Relaxed structures: Sn2Ge2P2IBr

In a sheet of Sn2Ge2P2IBr, every Ge atom was replaced by Cd or Pb. Each began in the structure of Sn2Ge2P2IBr, and the atoms and the in-plane lattice relaxed within its symmetry.

A sheet of Sn2Ge2P2IBr, relaxed in PBEsol (VASP):
8
Lattice="3.8648 0 0 0 4.4898 0 0 0 22.3815" pbc="T T F"
I 0 0.082 6.521
Sn 1.932 2.814 8.07
Ge 0 1.534 10.049
P 1.932 0.056 10.144
P 0 2.308 12.298
Ge 1.932 3.788 12.404
Sn 0 0.617 14.382
Br 1.932 2.269 15.657

A sheet of Sn2Cd2P2IBr, relaxed in PBEsol (VASP):
8
Lattice="4.5042 0 0 0 4.0886 0 0 0 22.5551" pbc="T T F"
I 0 0.394 6.697
Sn 2.252 2.609 7.929
P 2.252 0.469 9.839
Cd 0 0.639 11.063
Cd 2.252 2.657 11.773
P 0 2.544 12.994
Sn 0 0.664 14.916
Br 2.252 2.291 15.86

A sheet of Sn2Pb2P2IBr, relaxed in PBEsol (VASP):
8
Lattice="4.2024 0 0 0 4.7864 0 0 0 23.0191" pbc="T T F"
I 0 0.053 6.846
Sn 2.101 3.192 8.295
Pb 0 1.627 10.275
P 2.101 4.713 10.42
P 0 2.327 12.879
Pb 2.101 4.027 13.036
Sn 0 0.845 15.015
Br 2.101 2.362 16.202

A sheet of Sn2Cd2P2IBr, held on the lattice of Sn2Ge2P2IBr, relaxed in PBEsol (VASP):
8
Lattice="3.8697 0 0 0 4.4809 0 0 0 22.3815" pbc="T T F"
I 0 0.084 6.066
Sn 1.935 2.853 7.675
P 1.935 0.311 9.485
Cd 0 1.241 10.75
Cd 1.935 3.479 11.669
P 0 2.562 12.935
Sn 0 0.685 14.783
Br 1.935 2.227 16.163
